Relaxed structures: MnGaGe

In MnGaGe, one Mn atom in 8 was replaced by Zr or Hf. All runs used one cell of 24 atoms, in which the atoms and the lattice relaxed.

Zr substituting for Mn in MnGaGe (P4/nmm), 1 in 8, spin-polarized, relaxed in r2SCAN:
{"group": "I-4m2", "cell": {"a": 8.107, "c": 12.036}, "sites": [["Ga", "8i", 0, 0.2534, 0.3511], ["Ga", "8i", 0, 0.2605, 0.8466], ["Ge", "8i", 0, 0.2503, 0.6398], ["Ge", "8i", 0, 0.2567, 0.1446], ["Mn", "2b", 0, 0, 0.5], ["Mn", "4f", 0, 0.5, 0.0009], ["Mn", "8g", 0.2436, 0.2436, 0.5], ["Zr", "2a", 0, 0, 0]]}

Zr substituting for Mn in MnGaGe (P4/nmm), 1 in 8, spin-polarized, relaxed in PBEsol:
{"group": "I-4m2", "cell": {"a": 7.846, "c": 11.859}, "sites": [["Ga", "8i", 0, 0.2505, 0.3547], ["Ga", "8i", 0, 0.2611, 0.8463], ["Ge", "8i", 0, 0.2483, 0.637], ["Ge", "8i", 0, 0.2597, 0.146], ["Mn", "2b", 0, 0, 0.5], ["Mn", "4f", 0, 0.5, 0.0006], ["Mn", "8g", 0.2443, 0.2443, 0.5], ["Zr", "2a", 0, 0, 0]]}

Hf substituting for Mn in MnGaGe (P4/nmm), 1 in 8, spin-polarized, relaxed in r2SCAN:
{"group": "I-4m2", "cell": {"a": 8.043, "c": 12.028}, "sites": [["Ga", "8i", 0, 0.2516, 0.3513], ["Ga", "8i", 0, 0.2598, 0.8469], ["Ge", "8i", 0, 0.2491, 0.6401], ["Ge", "8i", 0, 0.2555, 0.1448], ["Hf", "2a", 0, 0, 0], ["Mn", "2b", 0, 0, 0.5], ["Mn", "4f", 0, 0.5, 0.0011], ["Mn", "8g", 0.2431, 0.2431, 0.5]]}

Hf substituting for Mn in MnGaGe (P4/nmm), 1 in 8, spin-polarized, relaxed in PBEsol:
{"group": "I-4m2", "cell": {"a": 7.836, "c": 11.833}, "sites": [["Ga", "8i", 0, 0.2504, 0.355], ["Ga", "8i", 0, 0.2602, 0.8466], ["Ge", "8i", 0, 0.2485, 0.6368], ["Ge", "8i", 0, 0.2588, 0.1459], ["Hf", "2a", 0, 0, 0], ["Mn", "2b", 0, 0, 0.5], ["Mn", "4f", 0, 0.5, 0.0006], ["Mn", "8g", 0.2457, 0.2457, 0.5]]}
